Relaxed structures: ZrPdAg

In ZrPdAg, one Zr atom in 8 was replaced by V, Mo or W. All runs used one cell of 24 atoms, in which the atoms and the lattice relaxed.

ZrPdAg (P4/nmm), relaxed in SOGGA (VASP):
{"group": "P4/nmm", "origin": 2, "cell": {"a": 3.361, "c": 9.264}, "sites": [["Ag", "2c", 0.25, 0.25, 0.4247], ["Pd", "2c", 0.25, 0.25, 0.7449], ["Zr", "2c", 0.25, 0.25, 0.1065]]}

ZrPdAg (P4/nmm), relaxed in r2SCAN+SOC (our DFT code):
{"group": "P4/nmm", "origin": 2, "cell": {"a": 3.402, "c": 9.437}, "sites": [["Ag", "2c", 0.25, 0.25, 0.425], ["Pd", "2c", 0.25, 0.25, 0.746], ["Zr", "2c", 0.25, 0.25, 0.1063]]}

V substituting for Zr in ZrPdAg (P4/nmm), 1 in 8, relaxed in r2SCAN (our DFT code):
{"group": "I4mm", "cell": {"a": 6.732, "c": 18.909}, "sites": [["Ag", "2a", 0, 0, 0.2134], ["Ag", "2a", 0, 0, 0.7089], ["Ag", "4b", 0, 0.5, 0.2119], ["Ag", "8c", 0.2491, 0.2491, 0.7883], ["Pd", "2a", 0, 0, 0.375], ["Pd", "2a", 0, 0, 0.872], ["Pd", "4b", 0, 0.5, 0.3745], ["Pd", "8c", 0.2364, 0.2364, 0.124], ["V", "2a", 0, 0, 0.0473], ["Zr", "2a", 0, 0, 0.5554], ["Zr", "4b", 0, 0.5, 0.0541], ["Zr", "8c", 0.2468, 0.2468, 0.9495]]}

V substituting for Zr in ZrPdAg (P4/nmm), 1 in 8, relaxed in PBEsol (our DFT code):
{"group": "I4mm", "cell": {"a": 6.684, "c": 18.574}, "sites": [["Ag", "2a", 0, 0, 0.2128], ["Ag", "2a", 0, 0, 0.7091], ["Ag", "4b", 0, 0.5, 0.2118], ["Ag", "8c", 0.2496, 0.2496, 0.7883], ["Pd", "2a", 0, 0, 0.3751], ["Pd", "2a", 0, 0, 0.872], ["Pd", "4b", 0, 0.5, 0.3743], ["Pd", "8c", 0.2377, 0.2377, 0.1242], ["V", "2a", 0, 0, 0.0479], ["Zr", "2a", 0, 0, 0.5551], ["Zr", "4b", 0, 0.5, 0.0538], ["Zr", "8c", 0.2466, 0.2466, 0.9496]]}

V substituting for Zr in ZrPdAg (P4/nmm), 1 in 8, relaxed in SOGGA (VASP):
{"group": "I4mm", "cell": {"a": 6.656, "c": 18.52}, "sites": [["Ag", "2a", 0, 0, 0.2129], ["Ag", "2a", 0, 0, 0.7092], ["Ag", "4b", 0, 0.5, 0.2118], ["Ag", "8c", 0.2496, 0.2496, 0.7882], ["Pd", "2a", 0, 0, 0.3744], ["Pd", "2a", 0, 0, 0.8714], ["Pd", "4b", 0, 0.5, 0.3737], ["Pd", "8c", 0.2379, 0.2379, 0.1248], ["V", "2a", 0, 0, 0.0482], ["Zr", "2a", 0, 0, 0.5552], ["Zr", "4b", 0, 0.5, 0.0537], ["Zr", "8c", 0.2466, 0.2466, 0.9495]]}

V substituting for Zr in ZrPdAg (P4/nmm), 1 in 8, relaxed in r2SCAN+SOC (our DFT code):
{"group": "I4mm", "cell": {"a": 6.731, "c": 18.899}, "sites": [["Ag", "2a", 0, 0, 0.2135], ["Ag", "2a", 0, 0, 0.7089], ["Ag", "4b", 0, 0.5, 0.2119], ["Ag", "8c", 0.2492, 0.2492, 0.7883], ["Pd", "2a", 0, 0, 0.3749], ["Pd", "2a", 0, 0, 0.872], ["Pd", "4b", 0, 0.5, 0.3744], ["Pd", "8c", 0.2364, 0.2364, 0.124], ["V", "2a", 0, 0, 0.0473], ["Zr", "2a", 0, 0, 0.5554], ["Zr", "4b", 0, 0.5, 0.0541], ["Zr", "8c", 0.2468, 0.2468, 0.9495]]}

Mo substituting for Zr in ZrPdAg (P4/nmm), 1 in 8, relaxed in r2SCAN (our DFT code):
{"group": "I4mm", "cell": {"a": 6.734, "c": 18.941}, "sites": [["Ag", "2a", 0, 0, 0.2121], ["Ag", "2a", 0, 0, 0.7093], ["Ag", "4b", 0, 0.5, 0.2124], ["Ag", "8c", 0.2493, 0.2493, 0.7883], ["Mo", "2a", 0, 0, 0.0444], ["Pd", "2a", 0, 0, 0.3741], ["Pd", "2a", 0, 0, 0.8718], ["Pd", "4b", 0, 0.5, 0.3743], ["Pd", "8c", 0.2411, 0.2411, 0.1253], ["Zr", "2a", 0, 0, 0.5548], ["Zr", "4b", 0, 0.5, 0.0543], ["Zr", "8c", 0.2477, 0.2477, 0.9493]]}

Mo substituting for Zr in ZrPdAg (P4/nmm), 1 in 8, relaxed in PBEsol (our DFT code):
{"group": "I4mm", "cell": {"a": 6.688, "c": 18.607}, "sites": [["Ag", "2a", 0, 0, 0.2118], ["Ag", "2a", 0, 0, 0.7095], ["Ag", "4b", 0, 0.5, 0.2123], ["Ag", "8c", 0.2494, 0.2494, 0.7883], ["Mo", "2a", 0, 0, 0.0448], ["Pd", "2a", 0, 0, 0.3741], ["Pd", "2a", 0, 0, 0.872], ["Pd", "4b", 0, 0.5, 0.3741], ["Pd", "8c", 0.2416, 0.2416, 0.1254], ["Zr", "2a", 0, 0, 0.5546], ["Zr", "4b", 0, 0.5, 0.054], ["Zr", "8c", 0.2476, 0.2476, 0.9494]]}

Mo substituting for Zr in ZrPdAg (P4/nmm), 1 in 8, relaxed in SOGGA (VASP):
{"group": "I4mm", "cell": {"a": 6.661, "c": 18.545}, "sites": [["Ag", "2a", 0, 0, 0.2119], ["Ag", "2a", 0, 0, 0.7096], ["Ag", "4b", 0, 0.5, 0.2123], ["Ag", "8c", 0.2494, 0.2494, 0.7882], ["Mo", "2a", 0, 0, 0.0453], ["Pd", "2a", 0, 0, 0.3734], ["Pd", "2a", 0, 0, 0.8716], ["Pd", "4b", 0, 0.5, 0.3734], ["Pd", "8c", 0.2418, 0.2418, 0.126], ["Zr", "2a", 0, 0, 0.5545], ["Zr", "4b", 0, 0.5, 0.054], ["Zr", "8c", 0.2477, 0.2477, 0.9493]]}

Mo substituting for Zr in ZrPdAg (P4/nmm), 1 in 8, relaxed in r2SCAN+SOC (our DFT code):
{"group": "I4mm", "cell": {"a": 6.736, "c": 18.919}, "sites": [["Ag", "2a", 0, 0, 0.2119], ["Ag", "2a", 0, 0, 0.7095], ["Ag", "4b", 0, 0.5, 0.2124], ["Ag", "8c", 0.2494, 0.2494, 0.7882], ["Mo", "2a", 0, 0, 0.0447], ["Pd", "2a", 0, 0, 0.3741], ["Pd", "2a", 0, 0, 0.8718], ["Pd", "4b", 0, 0.5, 0.3742], ["Pd", "8c", 0.2414, 0.2414, 0.1253], ["Zr", "2a", 0, 0, 0.5548], ["Zr", "4b", 0, 0.5, 0.0545], ["Zr", "8c", 0.2476, 0.2476, 0.9492]]}

W substituting for Zr in ZrPdAg (P4/nmm), 1 in 8, relaxed in r2SCAN (our DFT code):
{"group": "I4mm", "cell": {"a": 6.727, "c": 18.972}, "sites": [["Ag", "2a", 0, 0, 0.213], ["Ag", "2a", 0, 0, 0.709], ["Ag", "4b", 0, 0.5, 0.2121], ["Ag", "8c", 0.2491, 0.2491, 0.7883], ["Pd", "2a", 0, 0, 0.3741], ["Pd", "2a", 0, 0, 0.8715], ["Pd", "4b", 0, 0.5, 0.3742], ["Pd", "8c", 0.2395, 0.2395, 0.1252], ["W", "2a", 0, 0, 0.0453], ["Zr", "2a", 0, 0, 0.5548], ["Zr", "4b", 0, 0.5, 0.0538], ["Zr", "8c", 0.2471, 0.2471, 0.9495]]}

W substituting for Zr in ZrPdAg (P4/nmm), 1 in 8, relaxed in PBEsol (our DFT code):
{"group": "I4mm", "cell": {"a": 6.684, "c": 18.629}, "sites": [["Ag", "2a", 0, 0, 0.2124], ["Ag", "2a", 0, 0, 0.7093], ["Ag", "4b", 0, 0.5, 0.2121], ["Ag", "8c", 0.2494, 0.2494, 0.7883], ["Pd", "2a", 0, 0, 0.3742], ["Pd", "2a", 0, 0, 0.8717], ["Pd", "4b", 0, 0.5, 0.374], ["Pd", "8c", 0.2406, 0.2406, 0.1254], ["W", "2a", 0, 0, 0.046], ["Zr", "2a", 0, 0, 0.5546], ["Zr", "4b", 0, 0.5, 0.0536], ["Zr", "8c", 0.2471, 0.2471, 0.9494]]}

W substituting for Zr in ZrPdAg (P4/nmm), 1 in 8, relaxed in SOGGA (VASP):
{"group": "I4mm", "cell": {"a": 6.657, "c": 18.568}, "sites": [["Ag", "2a", 0, 0, 0.2124], ["Ag", "2a", 0, 0, 0.7095], ["Ag", "4b", 0, 0.5, 0.2122], ["Ag", "8c", 0.2494, 0.2494, 0.7882], ["Pd", "2a", 0, 0, 0.3735], ["Pd", "2a", 0, 0, 0.8712], ["Pd", "4b", 0, 0.5, 0.3733], ["Pd", "8c", 0.241, 0.241, 0.1261], ["W", "2a", 0, 0, 0.0464], ["Zr", "2a", 0, 0, 0.5545], ["Zr", "4b", 0, 0.5, 0.0536], ["Zr", "8c", 0.2471, 0.2471, 0.9494]]}

W substituting for Zr in ZrPdAg (P4/nmm), 1 in 8, relaxed in r2SCAN+SOC (our DFT code):
{"group": "I4mm", "cell": {"a": 6.729, "c": 18.955}, "sites": [["Ag", "2a", 0, 0, 0.2129], ["Ag", "2a", 0, 0, 0.7091], ["Ag", "4b", 0, 0.5, 0.2122], ["Ag", "8c", 0.2492, 0.2492, 0.7883], ["Pd", "2a", 0, 0, 0.3741], ["Pd", "2a", 0, 0, 0.8713], ["Pd", "4b", 0, 0.5, 0.3741], ["Pd", "8c", 0.2397, 0.2397, 0.1252], ["W", "2a", 0, 0, 0.0458], ["Zr", "2a", 0, 0, 0.5548], ["Zr", "4b", 0, 0.5, 0.054], ["Zr", "8c", 0.2471, 0.2471, 0.9493]]}
